Relaxed structures: CuGaSe2

Films of CuGaSe2 with (110) faces were cut to different thicknesses. Each has the bulk's composition, and bare surfaces. The in-plane lattice was held at the bulk's, and all atoms relaxed.

CuGaSe2 (I-42d), relaxed in PBE (GPAW):
{"group": "I-42d", "cell": {"a": 5.688, "c": 11.289}, "sites": [["Cu", "4a", 0, 0, 0], ["Ga", "4b", 0, 0, 0.5], ["Se", "8d", 0.2437, 0.75, 0.125]]}

The (110) surface of CuGaSe2 (I-42d), 4.0 Å film, relaxed in PBE (GPAW):
8
Lattice="6.9308 0 0 -2.2632 6.5509 0 0 0 15.0618" pbc="T T F"
Se 2.504 5.426 6.108
Se 0.166 2.446 6.591
Ga 6.471 0.166 7.158
Cu 2.493 3.426 7.343
Cu 3.625 0.151 7.718
Ga 5.339 3.441 7.904
Se -0.965 5.721 8.471
Se 3.635 2.151 8.954

The (110) surface of CuGaSe2 (I-42d), 6.0 Å film, relaxed in PBE (GPAW):
12
Lattice="6.9308 0 0 -2.2632 6.5509 0 0 0 17.0727" pbc="T T F"
Se 2.383 5.695 6.228
Se 0.021 2.465 6.495
Ga 6.588 0.14 7.151
Cu 2.126 3.53 7.153
Se 3.586 2.214 8.544
Ga -1.11 3.26 8.536
Se -0.851 5.714 8.528
Cu 1.845 6.093 8.536
Cu 6.622 0.113 9.92
Ga 2.09 3.554 9.921
Se 0.011 2.451 10.578
Se 2.397 5.714 10.845

The (110) surface of CuGaSe2 (I-42d), 8.0 Å film, relaxed in PBE (GPAW):
16
Lattice="6.9308 0 0 -2.2632 6.5509 0 0 0 19.0836" pbc="T T F"
Se 2.361 5.685 6.171
Se 0.017 2.433 6.487
Cu 2.089 3.529 7.048
Ga 6.552 0.099 7.118
Cu 1.52 6.419 8.314
Se 3.542 2.353 8.528
Ga -1.073 3.241 8.528
Se -0.936 5.719 8.609
Se 2.529 5.719 10.475
Se 0.077 2.353 10.556
Ga 2.393 3.241 10.556
Cu -1.945 6.419 10.77
Ga 3.087 0.099 11.966
Cu 5.555 3.529 12.035
Se 3.483 2.433 12.596
Se -1.104 5.685 12.913
